Crystal record: Ti3Ru2In3 (P-62m)

Ti3Ru2In3 was derived from Zr3Ru2In3 (P-62m) by replacing Zr by Ti.

How was it computed?
We optimised the atoms and lattice with plane-wave r2SCAN, keeping the symmetry. For comparison we relaxed it with the hybrid HSE06.

Computing times, on virtual CPUs of a shared AMD EPYC server
Method | k-points | One run
r2SCAN | 6×6×12 | 59 s on 1 CPU
r2SCAN+D3(BJ)+SOC | 6×6×12 | 93 s on 2 CPUs
HSE06 | 5×5×10 | 86 s on 6 CPUs
One run is the wall time to compute the 8-atom cell from scratch, at fixed geometry with those k-points, plus any analysis of its bands, orbitals and charges, which differs between methods.

The resistivity is only the part that phonons cause in a perfect, ordered crystal, by the Boltzmann equation with harmonic phonons and no thermal expansion. In tests, half of 74 compounds measured 1.1 to 2 times r2SCAN's value, or 1.2 to 2.1 times PBEsol's, in part from their defects. A quarter measured more, carbides often several times as much, and a few about a third less than was computed. With a mean free path under about 3 nm a real metal's resistivity begins to saturate. That is left out, and may be why PBEsol puts titanium's and vanadium's about 25% high. Vanadium's is 60% high in r2SCAN, which makes its coupling too strong. The mean over directions is the inverse of the mean conductivity, and is near a polycrystal's value. HSE06 tends to make a metal's bands too wide and its moments too large, so a GGA is often nearer to measurement.

Where are the atoms?
The crystal is hexagonal (P-62m). Its primitive cell in fractional coordinates:
a, b, c = 7.264, 7.264, 3.079 Å; α, β, γ = 90°, 90°, 120°
Ti 0.423 0 0
Ti 0.577 0.577 0
Ti 0 0.423 0
Ru 0.3333 0.6667 0.5
Ru 0.6667 0.3333 0.5
In 0.7644 0 0.5
In 0.2356 0.2356 0.5
In 0 0.7644 0.5

What does the calculation predict?
Property | r2SCAN | HSE06
Formation energy (eV/atom) | −0.407 | −0.442
Volume per atom (Å³) | 17.59 | 17.45
Resistivity from phonons at 300 K (mean over directions), in μΩ cm | 76.6 | n/a

It has no band gap in r2SCAN, and the states at the Fermi level are mainly Ti d and Ru d. It has none in HSE06 either.

What is known of its stability?
At 0 K, r2SCAN finds no imaginary vibration in a supercell of 128 atoms.